Orthorhombic VRh2 from first principles

VRh2 was derived from WRh2 (Cmcm) by replacing W by V.

How was it computed?
We optimised the atoms and lattice with plane-wave r2SCAN, keeping the symmetry. For comparison we relaxed it with the hybrid HSE06, PBEsol and the machine-learned potential SevenNet-0.

Computing times, on virtual CPUs of a shared AMD EPYC server
Method | k-points | One run
r2SCAN | 12×8×12 | 86 s on 1 CPU
PBEsol | 12×8×12 | 58 s on 1 CPU
r2SCAN+rVV10 | 12×8×12 | 45 s on 1 CPU
HSE06 | 10×7×10 | 37 s on 8 CPUs
SevenNet-0 | n/a | under 1 s on 1 CPU
One run is the wall time to compute the 6-atom cell from scratch, at fixed geometry with those k-points, plus any analysis of its bands, orbitals and charges, which differs between methods.

HSE06 tends to make a metal's bands too wide and its moments too large, so a GGA is often nearer to measurement. The density of states is a broadened average over interpolated bands, and can be 20% or more from the value at the Fermi level itself.

Where are the atoms?
The crystal is orthorhombic (Cmcm). Its primitive cell in POSCAR format:
VRh2
1.0
2.7341 0 0
0 0 4.3079
1.3671 -6.8639 0
Rh V
4 2
Direct
0.4412 0.75 0.1176
0.5588 0.25 0.8824
0.7694 0.75 0.4613
0.2306 0.25 0.5387
0.1076 0.75 0.7848
0.8924 0.25 0.2152

What does the calculation predict?
Property | r2SCAN | HSE06 | PBEsol | SevenNet-0
Formation energy (eV/atom) | −0.365 | −0.434 | −0.347 | −0.365
Volume per atom (Å³) | 13.47 | 13.29 | 13.26 | 13.83
Bulk modulus (GPa) | n/a | n/a | 273 | 245
Density of states at E_F (states/eV per atom) | 1.05 | 0.63 | 1.16 | n/a
Shear modulus (GPa) | n/a | n/a | 107 | 42
Debye temperature from elasticity (K) | n/a | n/a | 446 | 283
Highest phonon at Γ (cm⁻¹) | 255 | n/a | 249 | 249

It has no band gap in r2SCAN, and the states at the Fermi level are mainly Rh d and V d. It has none in HSE06 either.

What is known of its stability?
At 0 K, r2SCAN finds no imaginary vibration at the zone centre, though SevenNet-0 finds it unstable, with imaginary vibration in a supercell of 48 atoms (down to 54i cm⁻¹).